TiNiMo2 (P4/mmm)

TiNiMo2 was built from TiWMo2 (P4/mmm; itself made from Mo by substitution) by replacing W by Ni.

VASP relaxed the cell in PBEsol, with PBE PAW potentials (Ti_sv, Ni, Mo_sv), a 450 eV cutoff, Gaussian smearing of 0.1 eV. A copy was also relaxed with LDA (GPAW).

Computing times, on virtual CPUs of a shared server
Method | k-points | One run
PBEsol (VASP) | 9×9×12 | not given
LDA (GPAW) | 9×9×12 | 98 s on 2 CPUs
LAK (VASP) | 9×9×12 | not given
One run is the wall time to compute the 4-atom cell from scratch, at fixed geometry with those k-points, plus any analysis of its bands, orbitals and charges, which differs between methods.

A machine-learned potential finds that this structure, once disturbed, distorts and gains at least 87 meV per atom. PBEsol: This metal's shear constants change too much with the k-mesh or smearing to give. The properties listed below are for a state with no moment on Ni. The plasma energy is the unscreened one, from the bands' slopes on the Fermi surface, which was sampled on a fine grid of its own, and not on the k-mesh. It is not the plasmon's energy, which is shifted by transitions between bands. Among metals that have been measured, Drude fits to optical data mostly come within 10% of such values for simple and noble metals. They are up to about 40% lower for transition metals and their compounds, and lower still for strongly correlated ones. The mean over directions is a root mean square. The product ρλ of resistivity and mean free path follows from the Fermi surface alone, which was sampled on a fine grid of its own, and not on the k-mesh. It assumes one mean free path λ for all electrons, and gives neither ρ nor λ by itself. The smaller it is, the less resistivity a thin film's or wire's surfaces add. As a guide to real films it is rough: among metals that have been measured, fits to resistivity against thickness match it for some, and are larger for most, at times tenfold. The mean over directions is a harmonic one.

data_TiNiMo2
_symmetry_space_group_name_H-M 'P4/mmm'
_symmetry_Int_Tables_number 123
_cell_length_a 4.075
_cell_length_b 4.075
_cell_length_c 3.37
_cell_angle_alpha 90
_cell_angle_beta 90
_cell_angle_gamma 90
loop_
_atom_site_label
_atom_site_fract_x
_atom_site_fract_y
_atom_site_fract_z
Ti1 0 0 0
Mo1 0 0.5 0.5
Ni1 0.5 0.5 0

Property | Method and value
Formation energy (eV/atom) | PBEsol gives 0.056, LDA gives 0.034
Volume per atom (Å³) | PBEsol gives 13.99, LDA gives 13.61
Drude plasma energy (mean over directions), in eV | PBEsol gives 6.10
Resistivity times mean free path, ρλ (mean over directions), in 10⁻¹⁶ Ω m² | PBEsol gives 5.95

It has no band gap in PBEsol, and the states at the Fermi level are mainly Mo d and Ni d. The machine-learned potential PET-OMat-S has no result, as it relaxes the crystal to another structure.

At 0 K, PBEsol finds no imaginary vibration at the zone centre. In PBEsol it is unstable against its elements.